Relaxed structures: GaAlPSb

In GaAlPSb, every Ga atom was replaced by B or In. Each began in the structure of GaAlPSb, and the atoms and the lattice relaxed within its symmetry.

GaAlPSb (P3m1), relaxed in PBE (our DFT code):
{"group": "P3m1", "cell": {"a": 4.121, "c": 6.821}, "sites": [["Al", "1a", 0, 0, 0.476], ["Ga", "1c", "2/3", "1/3", 0.0244], ["P", "1c", "2/3", "1/3", 0.3764], ["Sb", "1a", 0, 0, 0.8712]]}

GaAlPSb (P3m1), relaxed in optB86b-vdW (VASP):
{"group": "P3m1", "cell": {"a": 4.096, "c": 6.795}, "sites": [["Al", "1a", 0, 0, 0.4759], ["Ga", "1c", "2/3", "1/3", 0.0247], ["P", "1c", "2/3", "1/3", 0.3761], ["Sb", "1a", 0, 0, 0.8712]]}

BAlPSb (P3m1), relaxed in PBE (our DFT code):
{"group": "P3m1", "cell": {"a": 3.784, "c": 6.383}, "sites": [["Al", "1a", 0, 0, 0.4782], ["B", "1c", "2/3", "1/3", 0.0273], ["P", "1c", "2/3", "1/3", 0.3407], ["Sb", "1a", 0, 0, 0.9018]]}

BAlPSb (P3m1), relaxed in optB86b-vdW (VASP):
{"group": "P3m1", "cell": {"a": 3.774, "c": 6.37}, "sites": [["Al", "1a", 0, 0, 0.4784], ["B", "1c", "2/3", "1/3", 0.0275], ["P", "1c", "2/3", "1/3", 0.3411], ["Sb", "1a", 0, 0, 0.901]]}

BAlPSb (P3m1), relaxed in LDA (CP2K):
{"group": "P3m1", "cell": {"a": 3.723, "c": 6.283}, "sites": [["Al", "1a", 0, 0, 0.4795], ["B", "1c", "2/3", "1/3", 0.0262], ["P", "1c", "2/3", "1/3", 0.341], ["Sb", "1a", 0, 0, 0.9013]]}

InAlPSb (P3m1), relaxed in optB86b-vdW (VASP):
{"group": "P3m1", "cell": {"a": 4.223, "c": 7.105}, "sites": [["Al", "1a", 0, 0, 0.4769], ["In", "1c", "2/3", "1/3", 0.028], ["P", "1c", "2/3", "1/3", 0.3897], ["Sb", "1a", 0, 0, 0.8534]]}

InAlPSb (P3m1), relaxed in LDA (CP2K):
{"group": "P3m1", "cell": {"a": 4.173, "c": 6.99}, "sites": [["Al", "1a", 0, 0, 0.4773], ["In", "1c", "2/3", "1/3", 0.0271], ["P", "1c", "2/3", "1/3", 0.3895], ["Sb", "1a", 0, 0, 0.8541]]}

InAlPSb (P3m1), held on the lattice of GaAlPSb, relaxed in PBE (our DFT code):
{"group": "P3m1", "cell": {"a": 4.122, "c": 6.819}, "sites": [["Al", "1a", 0, 0, 0.4714], ["In", "1c", "2/3", "1/3", 0.0304], ["P", "1c", "2/3", "1/3", 0.3959], ["Sb", "1a", 0, 0, 0.8502]]}

InAlPSb (P3m1), held on the lattice of GaAlPSb, relaxed in optB86b-vdW (VASP):
{"group": "P3m1", "cell": {"a": 4.096, "c": 6.793}, "sites": [["Al", "1a", 0, 0, 0.4707], ["In", "1c", "2/3", "1/3", 0.0311], ["P", "1c", "2/3", "1/3", 0.3962], ["Sb", "1a", 0, 0, 0.85]]}

InAlPSb (P3m1), held on the lattice of GaAlPSb, relaxed in LDA (CP2K):
{"group": "P3m1", "cell": {"a": 4.046, "c": 6.69}, "sites": [["Al", "1a", 0, 0, 0.4705], ["In", "1c", "2/3", "1/3", 0.0308], ["P", "1c", "2/3", "1/3", 0.3967], ["Sb", "1a", 0, 0, 0.85]]}
